Sc2ZrGaN (P4/mmm)

The starting structure is a calculated one from the Alexandria database (agm001613622).

We optimised the atoms and lattice with plane-wave r2SCAN in our DFT code, keeping the symmetry. For comparison we relaxed it with PBEsol (our DFT code).

Computing times, on virtual CPUs of a shared AMD EPYC server
Method | k-points | One run
r2SCAN (our DFT code) | 9×9×9 | 31 s on 1 CPU
r2SCAN (VASP) | 9×9×9 | not given
PBEsol (our DFT code) | 9×9×9 | 22 s on 1 CPU
r2SCAN+D3(BJ)-ATM (our DFT code) | 9×9×9 | 19 s on 1 CPU
SCAN+rVV10 (VASP) | 9×9×9 | not given
HSE06 (our DFT code) | 7×7×7 | 41 s on 2 CPUs
One run is the wall time to compute the 5-atom cell from scratch, at fixed geometry with those k-points, plus any analysis of its bands, orbitals and charges, which differs between methods.

The plasma energy is the unscreened one, from the bands' slopes on the Fermi surface, which was sampled on a fine grid of its own, and not on the k-mesh. It is not the plasmon's energy, which is shifted by transitions between bands. Among metals that have been measured, Drude fits to optical data mostly come within 10% of such values for simple and noble metals. They are up to about 40% lower for transition metals and their compounds, and lower still for strongly correlated ones. The mean over directions is a root mean square. The product ρλ of resistivity and mean free path follows from the Fermi surface alone, which was sampled on a fine grid of its own, and not on the k-mesh. It assumes one mean free path λ for all electrons, and gives neither ρ nor λ by itself. The smaller it is, the less resistivity a thin film's or wire's surfaces add. As a guide to real films it is rough: among metals that have been measured, fits to resistivity against thickness match it for some, and are larger for most, at times tenfold. The mean over directions is a harmonic one.

Property | r2SCAN | PBEsol
Formation energy (eV/atom) | −1.207 | −1.179
Volume per atom (Å³) | 16.86 | 16.46
Drude plasma energy (mean over directions), in eV | 3.78 | 3.77
Resistivity times mean free path, ρλ (mean over directions), in 10⁻¹⁶ Ω m² | 15.8 | 15.5

It has no band gap in r2SCAN, and the states at the Fermi level are mainly Sc d and Zr d. It has none in HSE06 either.

At 0 K, PBEsol finds an imaginary vibration in a supercell of 1080 atoms, which may only come from too few k-points.

Tetragonal, P4/mmm (No. 123), with a = 4.354 Å, c = 4.445 Å
N 1b (0, 0, 1/2)
Sc 2e (0, 1/2, 1/2)
Ga 1c (1/2, 1/2, 0)
Zr 1a (0, 0, 0)